Relaxed structures: In3AlN4

In In3AlN4, every In atom was replaced by Sc, Ti, Ga or Y. Each began in the structure of In3AlN4, and the atoms and the lattice relaxed within its symmetry.

Y3AlN4 (P3m1), relaxed in PBEsol:
{"group": "P3m1", "cell": {"a": 3.708, "c": 10.653}, "sites": [["Al", "1b", "1/3", "2/3", 0.0037], ["N", "1b", "1/3", "2/3", 0.1773], ["N", "1b", "1/3", "2/3", 0.703], ["N", "1c", "2/3", "1/3", 0.4366], ["N", "1c", "2/3", "1/3", 0.9723], ["Y", "1b", "1/3", "2/3", 0.4888], ["Y", "1c", "2/3", "1/3", 0.2205], ["Y", "1c", "2/3", "1/3", 0.7578]]}

Y3AlN4 (P3m1), held on the lattice of In3AlN4, relaxed in PBEsol:
{"group": "P3m1", "cell": {"a": 3.424, "c": 11.187}, "sites": [["Al", "1b", "1/3", "2/3", 0.0053], ["N", "1b", "1/3", "2/3", 0.1665], ["N", "1b", "1/3", "2/3", 0.6961], ["N", "1c", "2/3", "1/3", 0.4276], ["N", "1c", "2/3", "1/3", 0.9674], ["Y", "1b", "1/3", "2/3", 0.499], ["Y", "1c", "2/3", "1/3", 0.2301], ["Y", "1c", "2/3", "1/3", 0.7679]]}
